Relaxed structures: SiO2

Biaxial strain was applied to SiO2 in the (100) plane. Positive strain is tensile. The atoms and the rest of the lattice relaxed, so that the only stress is the imposed one.

SiO2 (C2/c), relaxed in LDA (VASP):
{"group": "C2/c", "cell": {"a": 13.662, "b": 4.778, "c": 8.582, "beta": 128.78}, "sites": [["O", "8f", 0.0595, 0.2369, 0.6762], ["O", "8f", 0.1098, 0.1582, 0.4296], ["O", "8f", 0.2095, 0.4125, 0.1783], ["Si", "4e", 0, 0.0393, 0.75], ["Si", "8f", 0.1662, 0.265, 0.65]]}

SiO2 (C2/c), relaxed in TM (VASP):
{"group": "C2/c", "cell": {"a": 13.633, "b": 4.762, "c": 8.534, "beta": 128.52}, "sites": [["O", "8f", 0.0571, 0.241, 0.6711], ["O", "8f", 0.1122, 0.1589, 0.4277], ["O", "8f", 0.2087, 0.4053, 0.1749], ["Si", "4e", 0, 0.0403, 0.75], ["Si", "8f", 0.1663, 0.2687, 0.6484]]}

SiO2 (C2/c), relaxed in HSE12s (our DFT code):
{"group": "C2/c", "cell": {"a": 13.953, "b": 4.99, "c": 8.854, "beta": 129.01}, "sites": [["O", "8f", 0.0737, 0.2021, 0.7067], ["O", "8f", 0.0959, 0.1702, 0.4347], ["O", "8f", 0.2176, 0.4671, 0.2051], ["Si", "4e", 0, 0.0157, 0.75], ["Si", "8f", 0.167, 0.2318, 0.66]]}

SiO2 (C2/c), relaxed in PBEsol+D3(BJ) (SIESTA):
{"group": "C2/c", "cell": {"a": 13.365, "b": 4.669, "c": 8.241, "beta": 127.94}, "sites": [["O", "8f", 0.0492, 0.2602, 0.6548], ["O", "8f", 0.1185, 0.1575, 0.421], ["O", "8f", 0.2083, 0.3833, 0.1634], ["Si", "4e", 0, 0.0493, 0.75], ["Si", "8f", 0.1661, 0.2835, 0.6426]]}

SiO2 (C2/c), -1.5% biaxial strain in the (100) plane, relaxed in r2SCAN (our DFT code):
{"group": "C2/c", "cell": {"a": 13.759, "b": 4.794, "c": 8.583, "beta": 128.52}, "sites": [["O", "8f", 0.0614, 0.2355, 0.6801], ["O", "8f", 0.1079, 0.1568, 0.43], ["O", "8f", 0.2117, 0.4218, 0.1812], ["Si", "4e", 0, 0.0389, 0.75], ["Si", "8f", 0.1664, 0.2591, 0.6515]]}

SiO2 (C2/c), -1.5% biaxial strain in the (100) plane, relaxed in PBEsol (our DFT code):
{"group": "C2/c", "cell": {"a": 13.83, "b": 4.862, "c": 8.65, "beta": 128.51}, "sites": [["O", "8f", 0.0618, 0.2321, 0.6812], ["O", "8f", 0.1074, 0.1564, 0.4299], ["O", "8f", 0.213, 0.4333, 0.1836], ["Si", "4e", 0, 0.037, 0.75], ["Si", "8f", 0.1667, 0.2512, 0.6524]]}

SiO2 (C2/c), -1.5% biaxial strain in the (100) plane, relaxed in r2SCAN+rVV10 (our DFT code):
{"group": "C2/c", "cell": {"a": 13.624, "b": 4.714, "c": 8.447, "beta": 128.3}, "sites": [["O", "8f", 0.0576, 0.245, 0.9434], ["O", "8f", 0.1113, 0.1561, 0.295], ["O", "8f", 0.2102, 0.4049, 0.7456], ["Si", "4e", 0, 0.044, 0.75], ["Si", "8f", 0.1661, 0.2699, 0.1837]]}

SiO2 (C2/c), -1.5% biaxial strain in the (100) plane, relaxed in TM (VASP):
{"group": "C2/c", "cell": {"a": 13.602, "b": 4.69, "c": 8.41, "beta": 128.07}, "sites": [["O", "8f", 0.0551, 0.2482, 0.6664], ["O", "8f", 0.1136, 0.1586, 0.4254], ["O", "8f", 0.2088, 0.3949, 0.1714], ["Si", "4e", 0, 0.0437, 0.75], ["Si", "8f", 0.166, 0.2752, 0.6466]]}

SiO2 (C2/c), -1.5% biaxial strain in the (100) plane, relaxed in HSE06 (our DFT code):
{"group": "C2/c", "cell": {"a": 13.931, "b": 4.936, "c": 8.75, "beta": 128.64}, "sites": [["O", "8f", 0.0679, 0.2185, 0.6943], ["O", "8f", 0.1015, 0.1606, 0.4325], ["O", "8f", 0.2161, 0.4532, 0.1942], ["Si", "4e", 0, 0.0285, 0.75], ["Si", "8f", 0.1669, 0.24, 0.6564]]}

SiO2 (C2/c), -1.5% biaxial strain in the (100) plane, relaxed in HSE12s (our DFT code):
{"group": "C2/c", "cell": {"a": 13.879, "b": 4.913, "c": 8.722, "beta": 128.69}, "sites": [["O", "8f", 0.0686, 0.2169, 0.6956], ["O", "8f", 0.1009, 0.1612, 0.4329], ["O", "8f", 0.216, 0.4528, 0.1951], ["Si", "4e", 0, 0.0276, 0.75], ["Si", "8f", 0.1669, 0.2405, 0.6567]]}

SiO2 (C2/c), +1.5% biaxial strain in the (100) plane, relaxed in r2SCAN (our DFT code):
{"group": "C2/c", "cell": {"a": 13.84, "b": 4.94, "c": 8.844, "beta": 129.2}, "sites": [["O", "8f", 0.0676, 0.2128, 0.1936], ["O", "8f", 0.1025, 0.167, 0.9332], ["O", "8f", 0.2125, 0.4446, 0.6938], ["Si", "4e", 0, 0.0227, 0.25], ["Si", "8f", 0.1668, 0.2446, 0.1559]]}

SiO2 (C2/c), +1.5% biaxial strain in the (100) plane, relaxed in PBEsol (our DFT code):
{"group": "C2/c", "cell": {"a": 13.94, "b": 5.01, "c": 8.913, "beta": 129.13}, "sites": [["O", "8f", 0.0685, 0.2085, 0.696], ["O", "8f", 0.101, 0.1681, 0.433], ["O", "8f", 0.2151, 0.4592, 0.1983], ["Si", "4e", 0, 0.0196, 0.75], ["Si", "8f", 0.1669, 0.235, 0.6569]]}

SiO2 (C2/c), +1.5% biaxial strain in the (100) plane, relaxed in r2SCAN+rVV10 (our DFT code):
{"group": "C2/c", "cell": {"a": 13.682, "b": 4.857, "c": 8.704, "beta": 129.06}, "sites": [["O", "8f", 0.0622, 0.2256, 0.182], ["O", "8f", 0.1077, 0.1621, 0.9312], ["O", "8f", 0.2102, 0.4264, 0.6843], ["Si", "4e", 0, 0.0315, 0.25], ["Si", "8f", 0.1666, 0.2561, 0.1522]]}

SiO2 (C2/c), +1.5% biaxial strain in the (100) plane, relaxed in TM (VASP):
{"group": "C2/c", "cell": {"a": 13.663, "b": 4.833, "c": 8.666, "beta": 128.89}, "sites": [["O", "8f", 0.0593, 0.2311, 0.676], ["O", "8f", 0.1105, 0.1617, 0.4296], ["O", "8f", 0.2087, 0.4165, 0.1797], ["Si", "4e", 0, 0.0342, 0.75], ["Si", "8f", 0.1666, 0.2615, 0.6503]]}

SiO2 (C2/c), +3% biaxial strain in the (100) plane, relaxed in r2SCAN (our DFT code):
{"group": "C2/c", "cell": {"a": 13.912, "b": 5.013, "c": 8.975, "beta": 129.58}, "sites": [["O", "8f", 0.0723, 0.2003, 0.2038], ["O", "8f", 0.0979, 0.1741, 0.9349], ["O", "8f", 0.2137, 0.4575, 0.7022], ["Si", "4e", 0, 0.0129, 0.25], ["Si", "8f", 0.1669, 0.2366, 0.159]]}

SiO2 (C2/c), +3% biaxial strain in the (100) plane, relaxed in PBEsol (our DFT code):
{"group": "C2/c", "cell": {"a": 14.043, "b": 5.084, "c": 9.045, "beta": 129.53}, "sites": [["O", "8f", 0.0744, 0.1956, 0.7089], ["O", "8f", 0.095, 0.1762, 0.435], ["O", "8f", 0.2171, 0.4739, 0.2084], ["Si", "4e", 0, 0.0093, 0.75], ["Si", "8f", 0.167, 0.2262, 0.6607]]}

SiO2 (C2/c), +3% biaxial strain in the (100) plane, relaxed in LDA (VASP):
{"group": "C2/c", "cell": {"a": 13.739, "b": 4.919, "c": 8.84, "beta": 129.38}, "sites": [["O", "8f", 0.0652, 0.2141, 0.1886], ["O", "8f", 0.1049, 0.1681, 0.9328], ["O", "8f", 0.2103, 0.4358, 0.6906], ["Si", "4e", 0, 0.023, 0.25], ["Si", "8f", 0.1667, 0.2501, 0.1542]]}

SiO2 (C2/c), +3% biaxial strain in the (100) plane, relaxed in r2SCAN+rVV10 (our DFT code):
{"group": "C2/c", "cell": {"a": 13.719, "b": 4.929, "c": 8.833, "beta": 129.43}, "sites": [["O", "8f", 0.065, 0.2151, 0.6883], ["O", "8f", 0.1052, 0.1665, 0.4328], ["O", "8f", 0.2106, 0.4376, 0.19], ["Si", "4e", 0, 0.0242, 0.75], ["Si", "8f", 0.1668, 0.249, 0.6543]]}

SiO2 (C2/c), +3% biaxial strain in the (100) plane, relaxed in TM (VASP):
{"group": "C2/c", "cell": {"a": 13.687, "b": 4.905, "c": 8.795, "beta": 129.23}, "sites": [["O", "8f", 0.0618, 0.2201, 0.6814], ["O", "8f", 0.1085, 0.1664, 0.4313], ["O", "8f", 0.2087, 0.4272, 0.1852], ["Si", "4e", 0, 0.0264, 0.75], ["Si", "8f", 0.1668, 0.2546, 0.6522]]}

SiO2 (C2/c), +3% biaxial strain in the (100) plane, relaxed in PBEsol+D3(BJ) (SIESTA):
{"group": "C2/c", "cell": {"a": 13.44, "b": 4.808, "c": 8.496, "beta": 128.96}, "sites": [["O", "8f", 0.052, 0.2495, 0.6619], ["O", "8f", 0.1167, 0.1541, 0.4262], ["O", "8f", 0.2087, 0.4065, 0.1687], ["Si", "4e", 0, 0.0469, 0.75], ["Si", "8f", 0.1666, 0.2687, 0.6459]]}

SiO2 (C2/c), +3% biaxial strain in the (100) plane, other dimensions held, relaxed in r2SCAN (our DFT code):
{"group": "C2/c", "cell": {"a": 13.958, "b": 5.013, "c": 8.975, "beta": 129.7}, "sites": [["O", "8f", 0.0732, 0.2026, 0.2059], ["O", "8f", 0.097, 0.1719, 0.9354], ["O", "8f", 0.214, 0.458, 0.7015], ["Si", "4e", 0, 0.0154, 0.25], ["Si", "8f", 0.1669, 0.2365, 0.1597]]}

SiO2 (C2/c), +3% biaxial strain in the (100) plane, other dimensions held, relaxed in PBEsol (our DFT code):
{"group": "C2/c", "cell": {"a": 14.038, "b": 5.084, "c": 9.045, "beta": 129.63}, "sites": [["O", "8f", 0.0742, 0.1971, 0.7085], ["O", "8f", 0.0953, 0.1749, 0.435], ["O", "8f", 0.2169, 0.4733, 0.2073], ["Si", "4e", 0, 0.0108, 0.75], ["Si", "8f", 0.167, 0.2266, 0.6606]]}

SiO2 (C2/c), +3% biaxial strain in the (100) plane, other dimensions held, relaxed in r2SCAN+rVV10 (our DFT code):
{"group": "C2/c", "cell": {"a": 13.815, "b": 4.929, "c": 8.833, "beta": 129.54}, "sites": [["O", "8f", 0.0663, 0.2181, 0.6911], ["O", "8f", 0.1039, 0.1635, 0.4334], ["O", "8f", 0.2114, 0.4396, 0.1897], ["Si", "4e", 0, 0.0276, 0.75], ["Si", "8f", 0.1668, 0.2479, 0.6553]]}

SiO2 (C2/c), +3% biaxial strain in the (100) plane, other dimensions held, relaxed in TM (VASP):
{"group": "C2/c", "cell": {"a": 13.793, "b": 4.905, "c": 8.795, "beta": 129.34}, "sites": [["O", "8f", 0.063, 0.224, 0.684], ["O", "8f", 0.1073, 0.1621, 0.4319], ["O", "8f", 0.2097, 0.4296, 0.1844], ["Si", "4e", 0, 0.0309, 0.75], ["Si", "8f", 0.1667, 0.2533, 0.6532]]}
